Relaxed structures: Sn2PtSe6

In Sn2PtSe6, a fraction x of the Sn atoms was replaced by Ti. Every composition used one cell of 9 atoms with 2 of these sites, and the atoms and the lattice relaxed.

Sn2PtSe6 (P-31m), relaxed in rev-vdW-DF2 (VASP):
{"group": "P-31m", "cell": {"a": 6.609, "c": 5.957}, "sites": [["Pt", "1a", 0, 0, 0], ["Se", "6k", 0, 0.309, 0.2528], ["Sn", "2c", "1/3", "2/3", 0]]}

Sn2PtSe6 (P-31m), relaxed in vdW-DF2 (VASP):
{"group": "P-31m", "cell": {"a": 6.883, "c": 6.243}, "sites": [["Pt", "1a", 0, 0, 0], ["Se", "6k", 0, 0.309, 0.2469], ["Sn", "2c", "1/3", "2/3", 0]]}

Sn2PtSe6 (P-31m), relaxed in LDA (SIESTA) (doubtful: it relaxed to a cell whose proportions differ from the given one's by over 8%):
{"group": "P-31m", "cell": {"a": 6.558, "c": 5.636}, "sites": [["Pt", "1a", 0, 0, 0], ["Se", "6k", 0, 0.3091, 0.2652], ["Sn", "2c", "1/3", "2/3", 0]]}

TiSnPtSe6 (P312), relaxed in rev-vdW-DF2 (VASP):
{"group": "P312", "cell": {"a": 6.442, "c": 5.997}, "sites": [["Pt", "1a", 0, 0, 0], ["Se", "6l", 0.0172, 0.3275, 0.2502], ["Sn", "1e", "2/3", "1/3", 0], ["Ti", "1c", "1/3", "2/3", 0]]}

TiSnPtSe6 (P312), relaxed in vdW-DF2 (VASP):
{"group": "P312", "cell": {"a": 6.711, "c": 6.284}, "sites": [["Pt", "1a", 0, 0, 0], ["Se", "6l", 0.0202, 0.3297, 0.2422], ["Sn", "1e", "2/3", "1/3", 0], ["Ti", "1c", "1/3", "2/3", 0]]}

TiSnPtSe6 (P312), relaxed in LDA (SIESTA) (doubtful: it relaxed to a cell whose proportions differ from the given one's by over 8%):
{"group": "P312", "cell": {"a": 6.409, "c": 5.597}, "sites": [["Pt", "1a", 0, 0, 0], ["Se", "6l", 0.0201, 0.3287, 0.2637], ["Sn", "1e", "2/3", "1/3", 0], ["Ti", "1c", "1/3", "2/3", 0]]}

Ti2PtSe6 (P-31m), unstable to distortion according to a learned potential, relaxed in rev-vdW-DF2 (VASP):
{"group": "P-31m", "cell": {"a": 6.093, "c": 6.146}, "sites": [["Pt", "1a", 0, 0, 0], ["Se", "6k", 0, 0.3335, 0.2528], ["Ti", "2c", "1/3", "2/3", 0]]}

Ti2PtSe6 (P-31m), unstable to distortion according to a learned potential, relaxed in vdW-DF2 (VASP):
{"group": "P-31m", "cell": {"a": 6.4, "c": 6.396}, "sites": [["Pt", "1a", 0, 0, 0], ["Se", "6k", 0, 0.3341, 0.2415], ["Ti", "2c", "1/3", "2/3", 0]]}
